Relaxed structures: BiInBr6

Biaxial strain was applied to a sheet of BiInBr6 in its plane. Positive strain is tensile. Only the atoms relaxed in the strained cells.

A sheet of BiInBr6, +1.2% biaxial strain in its plane, relaxed in PBEsol (GPAW):
8
Lattice="7.0914 0 0 -3.5457 6.1414 0 0 0 16.2413" pbc="T T F"
Br -1.16 2.252 6.536
Br 2.175 4.011 6.536
Br -1.015 6.019 6.536
Bi 3.546 2.047 8.121
In 0 4.094 8.121
Br 1.16 2.252 9.706
Br -2.175 4.011 9.706
Br 1.015 6.019 9.706

A sheet of BiInBr6, +2.4% biaxial strain in its plane, relaxed in PBEsol (GPAW):
8
Lattice="7.1755 0 0 -3.5878 6.2142 0 0 0 16.2413" pbc="T T F"
Br -1.19 2.308 6.544
Br 2.184 4.029 6.544
Br -0.994 6.091 6.544
Bi 3.588 2.071 8.121
In 0 4.143 8.121
Br 1.19 2.308 9.697
Br -2.184 4.029 9.697
Br 0.994 6.091 9.697

A sheet of BiInBr6, +4.8% biaxial strain in its plane, relaxed in PBEsol (GPAW):
8
Lattice="7.3437 0 0 -3.6719 6.3598 0 0 0 16.2413" pbc="T T F"
Br -1.254 2.421 6.558
Br 2.202 4.064 6.558
Br -0.948 6.235 6.558
Bi 3.672 2.12 8.121
In 0 4.24 8.121
Br 1.254 2.421 9.683
Br -2.202 4.064 9.683
Br 0.948 6.235 9.683
